Monoclinic K3MgZn2Sb3O12 from first principles

This crystal was modelled from NaMgAsO4 (I-4) by replacing Na by K, then replacing 66.7% of the Mg by Zn in an ordered pattern, then replacing As by Sb.

Method
Structure relaxed by PBEsol in the program VASP. Also run on that structure: the hybrid HSE06 (VASP) and r2SCAN (VASP). Relaxed separately: the machine-learned potential SevenNet-l3i5.

Computing times, on virtual CPUs of a shared Intel Xeon server
Method | k-points | One run
PBEsol (VASP) | 4×3×3 | 4.2 min on 2 CPUs
r2SCAN (VASP) | 4×3×3 | 8.8 min on 4 CPUs
TASK (VASP) | 4×3×3 | 8.5 min on 4 CPUs
PBEsol0 (VASP) | 2×2×2 | 4.9 min on 16 CPUs
HSE06 (VASP) | 3×2×2 | 9.1 min on 16 CPUs
SevenNet-l3i5 | n/a | under 1 s on 1 CPU
One run is the wall time to compute the 21-atom cell from scratch, at fixed geometry with those k-points, plus any analysis of its bands, orbitals and charges, which differs between methods. Semilocal runs correct the energies, forces and stresses of HSE06 (VASP) for a coarse k-mesh, and a single run's time leaves them out.

Spin-orbit coupling is left out of the properties listed below, though the crystal holds Sb. The HSE06 k-mesh is coarse, which can put its gap about 0.05 eV off.

Properties
Property | Method and value
Band gap (eV) | PBEsol gives 2.24, HSE06 gives 3.98, r2SCAN gives 2.75
Formation energy (eV/atom) | PBEsol gives −1.575, SevenNet-l3i5 gives −1.549
Volume per atom (Å³) | PBEsol gives 18.91, SevenNet-l3i5 gives 19.89
Bulk modulus (GPa) | SevenNet-l3i5 gives 33
Harmonic-mean electron mass (m_e) | PBEsol gives 0.497, r2SCAN gives 0.507

In PBEsol the gap is direct; the valence edge is mainly O p and Zn d; the conduction edge is mainly O p, Sb s and O s.

Stability
At 0 K, SevenNet-l3i5 finds no imaginary vibration in a supercell of 42 atoms.

Structure
Monoclinic, C2 (No. 5), with a = 18.266 Å, b = 7.919 Å, c = 5.785 Å, β = 108.4°
O 4c (0.2482, 0.709, 0.107), 4c (0.0869, 0.706, 0.218), 4c (0.0802, 0.215, 0.438), 4c (0.2152, 0.453, 0.454), 4c (0.1210, 0.458, 0.875), 4c (0.4559, 0.459, 0.216)
K 4c (0.3360, 0.328, 0.335), 2a (0, 0.342, 0)
Zn 4c (0.1673, 1/3, 0.665)
Mg 2a (0, 0.834, 0)
Sb 4c (0.1684, 0.580, 0.166), 2b (0, 0.089, 1/2)

K has 4 O at 2.69 to 2.70 Å; Mg has 4 O at 1.96 Å; Zn has 4 O at 1.95 to 1.96 Å.